Relaxed structures: Rh2ZnGe

Films of Rh2ZnGe with (110) faces were cut to different thicknesses. Each has the bulk's composition, and bare surfaces. Indices refer to the conventional cell of the ordered crystal (P4/mmm). The in-plane lattice was held at the bulk's, and all atoms relaxed.

Rh2ZnGe (P4/mmm), relaxed in PBEsol:
{"group": "P4/mmm", "cell": {"a": 2.994, "c": 5.994}, "sites": [["Ge", "1d", 0.5, 0.5, 0.5], ["Rh", "2g", 0, 0, 0.2588], ["Zn", "1c", 0.5, 0.5, 0]]}

Rh2ZnGe (P4/mmm), relaxed in r2SCAN+D3(BJ)-ATM:
{"group": "P4/mmm", "cell": {"a": 2.998, "c": 5.995}, "sites": [["Ge", "1d", 0.5, 0.5, 0.5], ["Rh", "2g", 0, 0, 0.2599], ["Zn", "1c", 0.5, 0.5, 0]]}

The (110) surface of Rh2ZnGe (P4/mmm), 4.2 Å film, relaxed in r2SCAN:
8
Lattice="6.0144 0 0 0 4.2489 0 0 0 15.1168" pbc="T T F"
Ge 3.007 0 6.412
Zn 0 0 6.489
Rh 1.583 2.124 6.59
Rh 4.432 2.124 6.59
Rh 1.583 0 8.527
Rh 4.432 0 8.527
Zn 0 2.124 8.628
Ge 3.007 2.124 8.705

The (110) surface of Rh2ZnGe (P4/mmm), 4.2 Å film, relaxed in PBEsol:
8
Lattice="5.9941 0 0 0 4.2338 0 0 0 15.1168" pbc="T T F"
Ge 2.997 0 6.407
Zn 0 0 6.472
Rh 1.574 2.117 6.599
Rh 4.42 2.117 6.599
Rh 1.574 0 8.518
Rh 4.42 0 8.518
Zn 0 2.117 8.645
Ge 2.997 2.117 8.71

The (110) surface of Rh2ZnGe (P4/mmm), 4.2 Å film, relaxed in r2SCAN+D3(BJ)-ATM:
8
Lattice="5.9954 0 0 0 4.2394 0 0 0 15.1168" pbc="T T F"
Ge 2.998 0 6.41
Zn 0 0 6.483
Rh 1.575 2.12 6.59
Rh 4.421 2.12 6.59
Rh 1.575 0 8.527
Rh 4.421 0 8.527
Zn 0 2.12 8.633
Ge 2.998 2.12 8.707

The (110) surface of Rh2ZnGe (P4/mmm), 6.4 Å film, relaxed in r2SCAN:
12
Lattice="6.0144 0 0 0 4.2489 0 0 0 17.2337" pbc="T T F"
Ge 3.007 0 6.351
Zn 0 0 6.529
Rh 1.596 2.124 6.61
Rh 4.418 2.124 6.61
Rh 1.583 0 8.617
Rh 4.432 0 8.617
Zn 0 2.124 8.617
Ge 3.007 2.124 8.617
Rh 1.596 2.124 10.624
Rh 4.418 2.124 10.624
Zn 0 0 10.704
Ge 3.007 0 10.882

The (110) surface of Rh2ZnGe (P4/mmm), 6.4 Å film, relaxed in PBEsol:
12
Lattice="5.9941 0 0 0 4.2338 0 0 0 17.2337" pbc="T T F"
Ge 2.997 0 6.364
Zn 0 0 6.518
Rh 1.586 2.117 6.617
Rh 4.408 2.117 6.617
Rh 1.573 0 8.617
Rh 4.421 0 8.617
Zn 0 2.117 8.617
Ge 2.997 2.117 8.617
Rh 1.586 2.117 10.616
Rh 4.408 2.117 10.616
Zn 0 0 10.716
Ge 2.997 0 10.87

The (110) surface of Rh2ZnGe (P4/mmm), 6.4 Å film, relaxed in r2SCAN+D3(BJ)-ATM:
12
Lattice="5.9954 0 0 0 4.2394 0 0 0 17.2337" pbc="T T F"
Ge 2.998 0 6.353
Zn 0 0 6.529
Rh 1.588 2.12 6.611
Rh 4.407 2.12 6.611
Rh 1.575 0 8.617
Rh 4.42 0 8.617
Zn 0 2.12 8.617
Ge 2.998 2.12 8.617
Rh 1.588 2.12 10.622
Rh 4.407 2.12 10.622
Zn 0 0 10.705
Ge 2.998 0 10.88

The (110) surface of Rh2ZnGe (P4/mmm), 8.5 Å film, relaxed in r2SCAN:
16
Lattice="6.0144 0 0 0 4.2489 0 0 0 19.3505" pbc="T T F"
Ge 3.007 0 6.302
Zn 0 0 6.506
Rh 1.593 2.124 6.616
Rh 4.421 2.124 6.616
Zn 0 2.124 8.623
Ge 3.007 2.124 8.604
Rh 1.579 0 8.657
Rh 4.435 0 8.657
Zn 0 0 10.727
Ge 3.007 0 10.746
Rh 1.579 2.124 10.694
Rh 4.435 2.124 10.694
Rh 1.593 0 12.735
Rh 4.421 0 12.735
Zn 0 2.124 12.844
Ge 3.007 2.124 13.048

The (110) surface of Rh2ZnGe (P4/mmm), 8.5 Å film, relaxed in PBEsol:
16
Lattice="5.9941 0 0 0 4.2338 0 0 0 19.3505" pbc="T T F"
Ge 2.997 0 6.322
Zn 0 0 6.498
Rh 1.585 2.117 6.628
Rh 4.41 2.117 6.628
Zn 0 2.117 8.628
Ge 2.997 2.117 8.614
Rh 1.569 0 8.658
Rh 4.425 0 8.658
Zn 0 0 10.722
Ge 2.997 0 10.737
Rh 1.569 2.117 10.693
Rh 4.425 2.117 10.693
Rh 1.585 0 12.722
Rh 4.41 0 12.722
Zn 0 2.117 12.853
Ge 2.997 2.117 13.029

The (110) surface of Rh2ZnGe (P4/mmm), 8.5 Å film, relaxed in r2SCAN+D3(BJ)-ATM:
16
Lattice="5.9954 0 0 0 4.2394 0 0 0 19.3505" pbc="T T F"
Ge 2.998 0 6.306
Zn 0 0 6.507
Rh 1.585 2.12 6.62
Rh 4.41 2.12 6.62
Zn 0 2.12 8.627
Ge 2.998 2.12 8.607
Rh 1.572 0 8.658
Rh 4.423 0 8.658
Zn 0 0 10.724
Ge 2.998 0 10.743
Rh 1.572 2.12 10.693
Rh 4.423 2.12 10.693
Rh 1.585 0 12.731
Rh 4.41 0 12.731
Zn 0 2.12 12.844
Ge 2.998 2.12 13.044
